Relaxed structures: Hf2Zr2C3

One point defect at a time was put into Hf2Zr2C3: C vacancy (site 2 of 3); C vacancy (site 3 of 3); Hf vacancy (site 1 of 2). The perfect cell has 28 atoms. Its lattice was held, and the atoms relaxed.

A neutral C vacancy (site 2 of 3) in Hf2Zr2C3 (R3m), 28-atom cell, relaxed in PBEsol (Quantum ESPRESSO):
{"group": "R3m", "cell": {"a": 6.577, "c": 31.966}, "sites": [["C", "3a", 0, 0, 0.499], ["C", "3a", 0, 0, 0.918], ["C", "9b", 0.0008, 0.5004, 0.9157], ["C", "9b", 0.1667, 0.3334, 0.8319], ["C", "9b", 0.1671, 0.3343, 0.335], ["Hf", "3a", 0, 0, 0.209], ["Hf", "3a", 0, 0, 0.6238], ["Hf", "9b", 0.1671, 0.3343, 0.5425], ["Hf", "9b", 0.1696, 0.3393, 0.9557], ["Zr", "3a", 0, 0, 0.3705], ["Zr", "3a", 0, 0, 0.7939], ["Zr", "9b", 0, 0.5, 0.7951], ["Zr", "9b", 0.0107, 0.5054, 0.3723]]}

A neutral C vacancy (site 3 of 3) in Hf2Zr2C3 (R3m), 28-atom cell, relaxed in PBEsol (Quantum ESPRESSO):
{"group": "R3m", "cell": {"a": 6.577, "c": 31.966}, "sites": [["C", "3a", 0, 0, 0.5001], ["C", "3a", 0, 0, 0.9982], ["C", "9b", 0.0006, 0.5003, 0.0017], ["C", "9b", 0.0014, 0.5007, 0.4991], ["C", "9b", 0.1671, 0.3342, 0.2491], ["Hf", "3a", 0, 0, 0.2099], ["Hf", "3a", 0, 0, 0.6234], ["Hf", "9b", 0.0102, 0.5051, 0.2082], ["Hf", "9b", 0.1704, 0.3408, 0.9581], ["Zr", "3a", 0, 0, 0.3718], ["Zr", "3a", 0, 0, 0.7955], ["Zr", "9b", 0.0031, 0.5016, 0.7948], ["Zr", "9b", 0.1678, 0.3355, 0.7041]]}

A neutral Hf vacancy (site 1 of 2) in Hf2Zr2C3 (R3m), 28-atom cell, relaxed in PBEsol (Quantum ESPRESSO):
{"group": "R3m", "cell": {"a": 6.577, "c": 31.966}, "sites": [["C", "3a", 0, 0, 0.4169], ["C", "3a", 0, 0, 0.5007], ["C", "3a", 0, 0, 0.9996], ["C", "9b", 0.0006, 0.5003, 0.9982], ["C", "9b", 0.0121, 0.5061, 0.4148], ["C", "9b", 0.0151, 0.5076, 0.5036], ["Hf", "3a", 0, 0, 0.7089], ["Hf", "9b", 0.0066, 0.5033, 0.7109], ["Hf", "9b", 0.1696, 0.3391, 0.456], ["Zr", "3a", 0, 0, 0.2962], ["Zr", "3a", 0, 0, 0.8732], ["Zr", "9b", 0.0047, 0.5023, 0.8685], ["Zr", "9b", 0.1668, 0.3336, 0.6285]]}
